Relaxed structures: W2TiSiC4

In W2TiSiC4, every W atom was replaced by Mo or Ta. Each began in the structure of W2TiSiC4, and the atoms and the lattice relaxed within its symmetry.

W2TiSiC4 (P3m1), relaxed in PBEsol (our DFT code):
{"group": "P3m1", "cell": {"a": 3.184, "c": 10.997}, "sites": [["C", "1a", 0, 0, 0.0084], ["C", "1a", 0, 0, 0.4883], ["C", "1b", "1/3", "2/3", 0.2659], ["C", "1c", "2/3", "1/3", 0.7465], ["Si", "1b", "1/3", "2/3", 0.4466], ["Ti", "1a", 0, 0, 0.6835], ["W", "1a", 0, 0, 0.1874], ["W", "1c", "2/3", "1/3", 0.9253]]}

W2TiSiC4 (P3m1), relaxed in optB86b-vdW (VASP):
{"group": "P3m1", "cell": {"a": 3.199, "c": 11.091}, "sites": [["C", "1a", 0, 0, 0.0086], ["C", "1a", 0, 0, 0.4884], ["C", "1b", "1/3", "2/3", 0.2669], ["C", "1c", "2/3", "1/3", 0.7464], ["Si", "1b", "1/3", "2/3", 0.4463], ["Ti", "1a", 0, 0, 0.6829], ["W", "1a", 0, 0, 0.1874], ["W", "1c", "2/3", "1/3", 0.9252]]}

W2TiSiC4 (P3m1), relaxed in OFR2 (VASP):
{"group": "P3m1", "cell": {"a": 3.197, "c": 11.051}, "sites": [["C", "1a", 0, 0, 0.0083], ["C", "1a", 0, 0, 0.4887], ["C", "1b", "1/3", "2/3", 0.2662], ["C", "1c", "2/3", "1/3", 0.7466], ["Si", "1b", "1/3", "2/3", 0.4462], ["Ti", "1a", 0, 0, 0.6833], ["W", "1a", 0, 0, 0.1872], ["W", "1c", "2/3", "1/3", 0.9256]]}

W2TiSiC4 (P3m1), relaxed in SCAN (GPAW):
{"group": "P3m1", "cell": {"a": 3.197, "c": 10.966}, "sites": [["C", "1a", 0, 0, 0.0088], ["C", "1a", 0, 0, 0.4869], ["C", "1b", "1/3", "2/3", 0.2634], ["C", "1c", "2/3", "1/3", 0.7493], ["Si", "1b", "1/3", "2/3", 0.4448], ["Ti", "1a", 0, 0, 0.6844], ["W", "1a", 0, 0, 0.1871], ["W", "1c", "2/3", "1/3", 0.9271]]}

W2TiSiC4 (P3m1), relaxed in HSE06 (our DFT code):
{"group": "P3m1", "cell": {"a": 3.191, "c": 10.976}, "sites": [["C", "1a", 0, 0, 0.0088], ["C", "1a", 0, 0, 0.4877], ["C", "1b", "1/3", "2/3", 0.2643], ["C", "1c", "2/3", "1/3", 0.7469], ["Si", "1b", "1/3", "2/3", 0.4463], ["Ti", "1a", 0, 0, 0.6847], ["W", "1a", 0, 0, 0.1871], ["W", "1c", "2/3", "1/3", 0.9263]]}

Mo2TiSiC4 (P3m1), relaxed in r2SCAN (our DFT code):
{"group": "P3m1", "cell": {"a": 3.21, "c": 10.932}, "sites": [["C", "1a", 0, 0, 0.0098], ["C", "1a", 0, 0, 0.4872], ["C", "1b", "1/3", "2/3", 0.2645], ["C", "1c", "2/3", "1/3", 0.7477], ["Mo", "1a", 0, 0, 0.1881], ["Mo", "1c", "2/3", "1/3", 0.9278], ["Si", "1b", "1/3", "2/3", 0.4426], ["Ti", "1a", 0, 0, 0.6842]]}

Mo2TiSiC4 (P3m1), relaxed in PBEsol (our DFT code):
{"group": "P3m1", "cell": {"a": 3.188, "c": 10.909}, "sites": [["C", "1a", 0, 0, 0.0095], ["C", "1a", 0, 0, 0.4878], ["C", "1b", "1/3", "2/3", 0.2649], ["C", "1c", "2/3", "1/3", 0.7473], ["Mo", "1a", 0, 0, 0.1877], ["Mo", "1c", "2/3", "1/3", 0.9269], ["Si", "1b", "1/3", "2/3", 0.444], ["Ti", "1a", 0, 0, 0.6839]]}

Mo2TiSiC4 (P3m1), relaxed in optB86b-vdW (VASP):
{"group": "P3m1", "cell": {"a": 3.203, "c": 10.979}, "sites": [["C", "1a", 0, 0, 0.0099], ["C", "1a", 0, 0, 0.4876], ["C", "1b", "1/3", "2/3", 0.2651], ["C", "1c", "2/3", "1/3", 0.7477], ["Mo", "1a", 0, 0, 0.1876], ["Mo", "1c", "2/3", "1/3", 0.927], ["Si", "1b", "1/3", "2/3", 0.4435], ["Ti", "1a", 0, 0, 0.6835]]}

Mo2TiSiC4 (P3m1), relaxed in OFR2 (VASP):
{"group": "P3m1", "cell": {"a": 3.204, "c": 10.955}, "sites": [["C", "1a", 0, 0, 0.0095], ["C", "1a", 0, 0, 0.4881], ["C", "1b", "1/3", "2/3", 0.2649], ["C", "1c", "2/3", "1/3", 0.7473], ["Mo", "1a", 0, 0, 0.1877], ["Mo", "1c", "2/3", "1/3", 0.9272], ["Si", "1b", "1/3", "2/3", 0.4434], ["Ti", "1a", 0, 0, 0.6838]]}

Mo2TiSiC4 (P3m1), relaxed in SCAN (GPAW):
{"group": "P3m1", "cell": {"a": 3.207, "c": 10.914}, "sites": [["C", "1a", 0, 0, 0.0098], ["C", "1a", 0, 0, 0.4871], ["C", "1b", "1/3", "2/3", 0.2639], ["C", "1c", "2/3", "1/3", 0.7481], ["Mo", "1a", 0, 0, 0.1881], ["Mo", "1c", "2/3", "1/3", 0.9279], ["Si", "1b", "1/3", "2/3", 0.4426], ["Ti", "1a", 0, 0, 0.6845]]}

Mo2TiSiC4 (P3m1), relaxed in HSE06 (our DFT code):
{"group": "P3m1", "cell": {"a": 3.197, "c": 10.862}, "sites": [["C", "1a", 0, 0, 0.0102], ["C", "1a", 0, 0, 0.4874], ["C", "1b", "1/3", "2/3", 0.263], ["C", "1c", "2/3", "1/3", 0.7477], ["Mo", "1a", 0, 0, 0.1875], ["Mo", "1c", "2/3", "1/3", 0.928], ["Si", "1b", "1/3", "2/3", 0.4429], ["Ti", "1a", 0, 0, 0.6852]]}

Ta2TiSiC4 (P3m1), relaxed in r2SCAN (our DFT code):
{"group": "P3m1", "cell": {"a": 3.324, "c": 10.765}, "sites": [["C", "1a", 0, 0, 0.0014], ["C", "1a", 0, 0, 0.487], ["C", "1b", "1/3", "2/3", 0.2656], ["C", "1c", "2/3", "1/3", 0.7418], ["Si", "1b", "1/3", "2/3", 0.442], ["Ta", "1a", 0, 0, 0.1946], ["Ta", "1c", "2/3", "1/3", 0.9335], ["Ti", "1a", 0, 0, 0.686]]}

Ta2TiSiC4 (P3m1), relaxed in PBEsol (our DFT code):
{"group": "P3m1", "cell": {"a": 3.316, "c": 10.66}, "sites": [["C", "1a", 0, 0, 0.0013], ["C", "1a", 0, 0, 0.4861], ["C", "1b", "1/3", "2/3", 0.2653], ["C", "1c", "2/3", "1/3", 0.7402], ["Si", "1b", "1/3", "2/3", 0.4439], ["Ta", "1a", 0, 0, 0.1957], ["Ta", "1c", "2/3", "1/3", 0.9326], ["Ti", "1a", 0, 0, 0.6867]]}

Ta2TiSiC4 (P3m1), relaxed in optB86b-vdW (VASP):
{"group": "P3m1", "cell": {"a": 3.327, "c": 10.782}, "sites": [["C", "1a", 0, 0, 0.0018], ["C", "1a", 0, 0, 0.487], ["C", "1b", "1/3", "2/3", 0.2661], ["C", "1c", "2/3", "1/3", 0.7406], ["Si", "1b", "1/3", "2/3", 0.4434], ["Ta", "1a", 0, 0, 0.1948], ["Ta", "1c", "2/3", "1/3", 0.9322], ["Ti", "1a", 0, 0, 0.686]]}

Ta2TiSiC4 (P3m1), relaxed in OFR2 (VASP):
{"group": "P3m1", "cell": {"a": 3.32, "c": 10.778}, "sites": [["C", "1a", 0, 0, 0.0016], ["C", "1a", 0, 0, 0.4879], ["C", "1b", "1/3", "2/3", 0.2661], ["C", "1c", "2/3", "1/3", 0.7409], ["Si", "1b", "1/3", "2/3", 0.4431], ["Ta", "1a", 0, 0, 0.1942], ["Ta", "1c", "2/3", "1/3", 0.9325], ["Ti", "1a", 0, 0, 0.6858]]}

Ta2TiSiC4 (P3m1), relaxed in SCAN (GPAW):
{"group": "P3m1", "cell": {"a": 3.314, "c": 10.751}, "sites": [["C", "1a", 0, 0, 0.0019], ["C", "1a", 0, 0, 0.4866], ["C", "1b", "1/3", "2/3", 0.2646], ["C", "1c", "2/3", "1/3", 0.7429], ["Si", "1b", "1/3", "2/3", 0.4417], ["Ta", "1a", 0, 0, 0.1944], ["Ta", "1c", "2/3", "1/3", 0.934], ["Ti", "1a", 0, 0, 0.686]]}

Ta2TiSiC4 (P3m1), relaxed in HSE06 (our DFT code):
{"group": "P3m1", "cell": {"a": 3.321, "c": 10.708}, "sites": [["C", "1a", 0, 0, 0.0003], ["C", "1a", 0, 0, 0.488], ["C", "1b", "1/3", "2/3", 0.2655], ["C", "1c", "2/3", "1/3", 0.7407], ["Si", "1b", "1/3", "2/3", 0.4425], ["Ta", "1a", 0, 0, 0.1943], ["Ta", "1c", "2/3", "1/3", 0.9342], ["Ti", "1a", 0, 0, 0.6865]]}
